Relaxed structures: HfPd6Ag

In HfPd6Ag, one Pd atom in 24 (next to 4 Ag and 8 Pd) was replaced by Li, Pt or Au. All runs used one cell of 32 atoms, in which the atoms and the lattice relaxed.

HfPd6Ag (P4/mmm), relaxed in r2SCAN+SOC (our DFT code):
{"group": "P4/mmm", "cell": {"a": 3.974, "c": 7.936}, "sites": [["Ag", "1b", 0, 0, 0.5], ["Hf", "1a", 0, 0, 0], ["Pd", "1c", 0.5, 0.5, 0], ["Pd", "1d", 0.5, 0.5, 0.5], ["Pd", "4i", 0, 0.5, 0.2453]]}

HfPd6Ag (P4/mmm), relaxed in OFR2 (VASP):
{"group": "P4/mmm", "cell": {"a": 3.941, "c": 7.902}, "sites": [["Ag", "1b", 0, 0, 0.5], ["Hf", "1a", 0, 0, 0], ["Pd", "1c", 0.5, 0.5, 0], ["Pd", "1d", 0.5, 0.5, 0.5], ["Pd", "4i", 0, 0.5, 0.246]]}

HfPd6Ag (P4/mmm), relaxed in HSE06 (our DFT code):
{"group": "P4/mmm", "cell": {"a": 3.99, "c": 7.936}, "sites": [["Ag", "1b", 0, 0, 0.5], ["Hf", "1a", 0, 0, 0], ["Pd", "1c", 0.5, 0.5, 0], ["Pd", "1d", 0.5, 0.5, 0.5], ["Pd", "4i", 0, 0.5, 0.2435]]}

Li substituting for Pd (next to 4 Ag and 8 Pd) in HfPd6Ag (P4/mmm), 1 in 24, relaxed in r2SCAN (our DFT code):
{"group": "I4/mmm", "cell": {"a": 7.943, "c": 15.886}, "sites": [["Ag", "8h", 0.2488, 0.2488, 0.5], ["Hf", "8f", 0.25, 0.25, 0.25], ["Li", "2b", 0, 0, 0.5], ["Pd", "2a", 0, 0, 0], ["Pd", "4c", 0, 0.5, 0], ["Pd", "4d", 0, 0.5, 0.25], ["Pd", "4e", 0, 0, 0.2509], ["Pd", "16n", 0, 0.2497, 0.127], ["Pd", "16n", 0, 0.2504, 0.373]]}

Li substituting for Pd (next to 4 Ag and 8 Pd) in HfPd6Ag (P4/mmm), 1 in 24, relaxed in PBEsol (our DFT code):
{"group": "I4/mmm", "cell": {"a": 7.868, "c": 15.802}, "sites": [["Ag", "8h", 0.2484, 0.2484, 0], ["Hf", "8f", 0.25, 0.25, 0.25], ["Li", "2a", 0, 0, 0], ["Pd", "2b", 0, 0, 0.5], ["Pd", "4c", 0, 0.5, 0], ["Pd", "4d", 0, 0.5, 0.25], ["Pd", "4e", 0, 0, 0.2495], ["Pd", "16n", 0, 0.2499, 0.3739], ["Pd", "16n", 0, 0.2504, 0.1266]]}

Li substituting for Pd (next to 4 Ag and 8 Pd) in HfPd6Ag (P4/mmm), 1 in 24, relaxed in OFR2 (VASP):
{"group": "I4/mmm", "cell": {"a": 7.875, "c": 15.816}, "sites": [["Ag", "8h", 0.2484, 0.2484, 0], ["Hf", "8f", 0.25, 0.25, 0.25], ["Li", "2a", 0, 0, 0], ["Pd", "2b", 0, 0, 0.5], ["Pd", "4c", 0, 0.5, 0], ["Pd", "4d", 0, 0.5, 0.25], ["Pd", "4e", 0, 0, 0.2494], ["Pd", "16n", 0, 0.2499, 0.3735], ["Pd", "16n", 0, 0.2503, 0.1269]]}

Li substituting for Pd (next to 4 Ag and 8 Pd) in HfPd6Ag (P4/mmm), 1 in 24, relaxed in HSE06 (our DFT code):
{"group": "I4/mmm", "cell": {"a": 7.98, "c": 15.858}, "sites": [["Ag", "8h", 0.25, 0.25, 0], ["Hf", "8f", 0.25, 0.25, 0.25], ["Li", "2b", 0, 0, 0.5], ["Pd", "2a", 0, 0, 0], ["Pd", "4c", 0, 0.5, 0], ["Pd", "4d", 0, 0.5, 0.25], ["Pd", "4e", 0, 0, 0.2512], ["Pd", "16n", 0, 0.2494, 0.1282], ["Pd", "16n", 0, 0.2506, 0.3725]]}

Pt substituting for Pd (next to 4 Ag and 8 Pd) in HfPd6Ag (P4/mmm), 1 in 24, relaxed in r2SCAN (our DFT code):
{"group": "I4/mmm", "cell": {"a": 7.952, "c": 15.862}, "sites": [["Ag", "8h", 0.249, 0.249, 0], ["Hf", "8f", 0.25, 0.25, 0.25], ["Pd", "2a", 0, 0, 0], ["Pd", "4c", 0, 0.5, 0], ["Pd", "4d", 0, 0.5, 0.25], ["Pd", "4e", 0, 0, 0.2502], ["Pd", "16n", 0, 0.2498, 0.3733], ["Pd", "16n", 0, 0.2499, 0.1277], ["Pt", "2b", 0, 0, 0.5]]}

Pt substituting for Pd (next to 4 Ag and 8 Pd) in HfPd6Ag (P4/mmm), 1 in 24, relaxed in PBEsol (our DFT code):
{"group": "I4/mmm", "cell": {"a": 7.875, "c": 15.786}, "sites": [["Ag", "8h", 0.249, 0.249, 0.5], ["Hf", "8f", 0.25, 0.25, 0.25], ["Pd", "2b", 0, 0, 0.5], ["Pd", "4c", 0, 0.5, 0], ["Pd", "4d", 0, 0.5, 0.25], ["Pd", "4e", 0, 0, 0.2498], ["Pd", "16n", 0, 0.2499, 0.126], ["Pd", "16n", 0, 0.2499, 0.3731], ["Pt", "2a", 0, 0, 0]]}

Pt substituting for Pd (next to 4 Ag and 8 Pd) in HfPd6Ag (P4/mmm), 1 in 24, relaxed in OFR2 (VASP):
{"group": "I4/mmm", "cell": {"a": 7.884, "c": 15.792}, "sites": [["Ag", "8h", 0.249, 0.249, 0.5], ["Hf", "8f", 0.25, 0.25, 0.25], ["Pd", "2b", 0, 0, 0.5], ["Pd", "4c", 0, 0.5, 0], ["Pd", "4d", 0, 0.5, 0.25], ["Pd", "4e", 0, 0, 0.2498], ["Pd", "16n", 0, 0.2499, 0.3726], ["Pd", "16n", 0, 0.2499, 0.1264], ["Pt", "2a", 0, 0, 0]]}

Pt substituting for Pd (next to 4 Ag and 8 Pd) in HfPd6Ag (P4/mmm), 1 in 24, relaxed in HSE06 (our DFT code):
{"group": "I4/mmm", "cell": {"a": 7.985, "c": 15.824}, "sites": [["Ag", "8h", 0.2494, 0.2494, 0.5], ["Hf", "8f", 0.25, 0.25, 0.25], ["Pd", "2b", 0, 0, 0.5], ["Pd", "4c", 0, 0.5, 0], ["Pd", "4d", 0, 0.5, 0.25], ["Pd", "4e", 0, 0, 0.2497], ["Pd", "16n", 0, 0.2498, 0.1274], ["Pd", "16n", 0, 0.2499, 0.3715], ["Pt", "2a", 0, 0, 0]]}

Au substituting for Pd (next to 4 Ag and 8 Pd) in HfPd6Ag (P4/mmm), 1 in 24, relaxed in r2SCAN (our DFT code):
{"group": "I4/mmm", "cell": {"a": 7.954, "c": 15.941}, "sites": [["Ag", "8h", 0.2479, 0.2479, 0.5], ["Au", "2a", 0, 0, 0], ["Hf", "8f", 0.25, 0.25, 0.25], ["Pd", "2b", 0, 0, 0.5], ["Pd", "4c", 0, 0.5, 0], ["Pd", "4d", 0, 0.5, 0.25], ["Pd", "4e", 0, 0, 0.2499], ["Pd", "16n", 0, 0.2498, 0.3723], ["Pd", "16n", 0, 0.2511, 0.1278]]}

Au substituting for Pd (next to 4 Ag and 8 Pd) in HfPd6Ag (P4/mmm), 1 in 24, relaxed in PBEsol (our DFT code):
{"group": "I4/mmm", "cell": {"a": 7.878, "c": 15.852}, "sites": [["Ag", "8h", 0.2481, 0.2481, 0.5], ["Au", "2a", 0, 0, 0], ["Hf", "8f", 0.25, 0.25, 0.25], ["Pd", "2b", 0, 0, 0.5], ["Pd", "4c", 0, 0.5, 0], ["Pd", "4d", 0, 0.5, 0.25], ["Pd", "4e", 0, 0, 0.25], ["Pd", "16n", 0, 0.2498, 0.3731], ["Pd", "16n", 0, 0.2511, 0.1272]]}

Au substituting for Pd (next to 4 Ag and 8 Pd) in HfPd6Ag (P4/mmm), 1 in 24, relaxed in r2SCAN+SOC (our DFT code):
{"group": "I4/mmm", "cell": {"a": 7.954, "c": 15.922}, "sites": [["Ag", "8h", 0.2481, 0.2481, 0], ["Au", "2b", 0, 0, 0.5], ["Hf", "8f", 0.25, 0.25, 0.25], ["Pd", "2a", 0, 0, 0], ["Pd", "4c", 0, 0.5, 0], ["Pd", "4d", 0, 0.5, 0.25], ["Pd", "4e", 0, 0, 0.2499], ["Pd", "16n", 0, 0.2499, 0.1276], ["Pd", "16n", 0, 0.2509, 0.3722]]}

Au substituting for Pd (next to 4 Ag and 8 Pd) in HfPd6Ag (P4/mmm), 1 in 24, relaxed in OFR2 (VASP):
{"group": "I4/mmm", "cell": {"a": 7.886, "c": 15.867}, "sites": [["Ag", "8h", 0.248, 0.248, 0.5], ["Au", "2a", 0, 0, 0], ["Hf", "8f", 0.25, 0.25, 0.25], ["Pd", "2b", 0, 0, 0.5], ["Pd", "4c", 0, 0.5, 0], ["Pd", "4d", 0, 0.5, 0.25], ["Pd", "4e", 0, 0, 0.25], ["Pd", "16n", 0, 0.2498, 0.3727], ["Pd", "16n", 0, 0.2511, 0.1276]]}

Au substituting for Pd (next to 4 Ag and 8 Pd) in HfPd6Ag (P4/mmm), 1 in 24, relaxed in HSE06 (our DFT code):
{"group": "I4/mmm", "cell": {"a": 7.983, "c": 15.927}, "sites": [["Ag", "8h", 0.2476, 0.2476, 0.5], ["Au", "2a", 0, 0, 0], ["Hf", "8f", 0.25, 0.25, 0.25], ["Pd", "2b", 0, 0, 0.5], ["Pd", "4c", 0, 0.5, 0], ["Pd", "4d", 0, 0.5, 0.25], ["Pd", "4e", 0, 0, 0.2495], ["Pd", "16n", 0, 0.2495, 0.3713], ["Pd", "16n", 0, 0.2513, 0.1283]]}
